Relaxed structures: Li2MgSi

One point defect at a time was put into Li2MgSi: Mg-on-Li antisite (next to 4 Li and 4 Si); Li vacancy (next to 4 Li and 4 Mg); Mg vacancy. The perfect cell has 64 atoms. Its lattice was held, and the atoms relaxed.

Li2MgSi (F-43m), relaxed in r2SCAN:
{"group": "F-43m", "cell": {"a": 6.36}, "sites": [["Li", "4a", 0, 0, 0], ["Li", "4d", 0.25, 0.25, 0.75], ["Mg", "4b", 0, 0, 0.5], ["Si", "4c", 0.25, 0.25, 0.25]]}

A neutral Mg-on-Li antisite (next to 4 Li and 4 Si) in Li2MgSi (F-43m), 64-atom cell, relaxed in r2SCAN:
{"group": "I-43m", "cell": {"a": 12.721}, "sites": [["Li", "6b", 0, 0, 0.5], ["Li", "8c", 0.1304, 0.1304, 0.1304], ["Li", "24g", 0.0001, 0.2504, 0.7496], ["Li", "24g", 0.123, 0.3749, 0.3749], ["Mg", "2a", 0, 0, 0], ["Mg", "8c", 0.2485, 0.2485, 0.7515], ["Mg", "12d", 0, 0.25, 0.5], ["Mg", "12e", 0, 0, 0.2513], ["Si", "8c", 0.1243, 0.1243, 0.8757], ["Si", "24g", 0.1252, 0.3745, 0.6255]]}

A neutral Mg-on-Li antisite (next to 4 Li and 4 Si) in Li2MgSi (F-43m), 64-atom cell, relaxed in PBEsol:
{"group": "I-43m", "cell": {"a": 12.668}, "sites": [["Li", "6b", 0, 0, 0.5], ["Li", "8c", 0.1301, 0.1301, 0.1301], ["Li", "24g", 0.0001, 0.2503, 0.7497], ["Li", "24g", 0.1231, 0.3748, 0.3748], ["Mg", "2a", 0, 0, 0], ["Mg", "8c", 0.2486, 0.2486, 0.7514], ["Mg", "12d", 0, 0.25, 0.5], ["Mg", "12e", 0, 0, 0.2515], ["Si", "8c", 0.1246, 0.1246, 0.8754], ["Si", "24g", 0.1252, 0.3745, 0.6255]]}

A neutral Li vacancy (next to 4 Li and 4 Mg) in Li2MgSi (F-43m), 64-atom cell, spin-polarized, relaxed in r2SCAN:
{"group": "I-43m", "cell": {"a": 12.721}, "sites": [["Li", "6b", 0, 0, 0.5], ["Li", "8c", 0.1256, 0.1256, 0.8744], ["Li", "24g", 0.0092, 0.2455, 0.2455], ["Li", "24g", 0.1219, 0.3738, 0.6262], ["Mg", "8c", 0.1105, 0.1105, 0.1105], ["Mg", "24g", 0.1258, 0.3735, 0.3735], ["Si", "8c", 0.2459, 0.2459, 0.2459], ["Si", "12d", 0, 0.25, 0.5], ["Si", "12e", 0, 0, 0.2551]]}

A neutral Li vacancy (next to 4 Li and 4 Mg) in Li2MgSi (F-43m), 64-atom cell, spin-polarized, relaxed in PBEsol:
{"group": "I-43m", "cell": {"a": 12.668}, "sites": [["Li", "6b", 0, 0, 0.5], ["Li", "8c", 0.1272, 0.1272, 0.8728], ["Li", "24g", 0.0117, 0.244, 0.244], ["Li", "24g", 0.1206, 0.3738, 0.6262], ["Mg", "8c", 0.1058, 0.1058, 0.1058], ["Mg", "24g", 0.1261, 0.373, 0.373], ["Si", "8c", 0.2442, 0.2442, 0.2442], ["Si", "12d", 0, 0.25, 0.5], ["Si", "12e", 0, 0, 0.2563]]}

A neutral Mg vacancy in Li2MgSi (F-43m), 64-atom cell, spin-polarized, relaxed in r2SCAN:
{"group": "I-43m", "cell": {"a": 12.721}, "sites": [["Li", "8c", 0.0779, 0.0779, 0.9221], ["Li", "8c", 0.2476, 0.2476, 0.7524], ["Li", "12d", 0, 0.25, 0.5], ["Li", "12e", 0, 0, 0.2593], ["Li", "24g", 0.1243, 0.3705, 0.6295], ["Mg", "6b", 0, 0, 0.5], ["Mg", "24g", 0.0074, 0.2431, 0.7569], ["Si", "8c", 0.1251, 0.1251, 0.1251], ["Si", "24g", 0.1194, 0.3725, 0.3725]]}

A neutral Mg vacancy in Li2MgSi (F-43m), 64-atom cell, spin-polarized, relaxed in PBEsol:
{"group": "I-43m", "cell": {"a": 12.668}, "sites": [["Li", "8c", 0.0784, 0.0784, 0.9216], ["Li", "8c", 0.2477, 0.2477, 0.7523], ["Li", "12d", 0, 0.25, 0.5], ["Li", "12e", 0, 0, 0.2594], ["Li", "24g", 0.1246, 0.3706, 0.6294], ["Mg", "6b", 0, 0, 0.5], ["Mg", "24g", 0.0082, 0.2427, 0.7573], ["Si", "8c", 0.1248, 0.1248, 0.1248], ["Si", "24g", 0.1187, 0.3722, 0.3722]]}
